Crystal record: ZrSi3C2Ge2 (Amm2)

This crystal was derived from SnSi3C2Ge2 (Amm2; itself made from SiGe by substitution) by replacing Sn by Zr.

The geometry is from r2SCAN (VASP, 520 eV cutoff) under symmetry constraints.

Computing times, on virtual CPUs of a shared server
Method | k-points | One run
r2SCAN (VASP) | 10×7×7 | 5.6 min on 2 CPUs
One run is the wall time to compute the 8-atom cell from scratch, at fixed geometry with those k-points, plus any analysis of its bands, orbitals and charges, which differs between methods.

A machine-learned potential finds that this structure, once disturbed, distorts and gains at least 106 meV per atom. The density of states is a broadened average over interpolated bands, and can be 20% or more from the value at the Fermi level itself. The formation energy's elemental references include diamond-cubic C.

Property | r2SCAN
Formation energy (eV/atom) | 0.158
Volume per atom (Å³) | 16.49
Density of states at E_F (states/eV per atom) | 0.21

It has no band gap in r2SCAN. The tight-binding model GFN1-xTB has no result, as it relaxes the crystal to another structure. The machine-learned potential MACE-MPA-0 has no result, as it relaxes the crystal to another structure.

In r2SCAN it is unstable against its elements.

The crystal is orthorhombic (Amm2). Its primitive cell in POSCAR format:
ZrSi3C2Ge2
1.0
3.7901 0 0
0 3.0861 5.6401
0 -3.0861 5.6401
C Si Ge Zr
2 3 2 1
Direct
0 0.8699 0.8699
0 0.3707 0.3707
0 0.5211 0.0348
0 0.0348 0.5211
0.5 0.948 0.948
0.5 0.3683 0.9254
0.5 0.9254 0.3683
0.5 0.4617 0.4617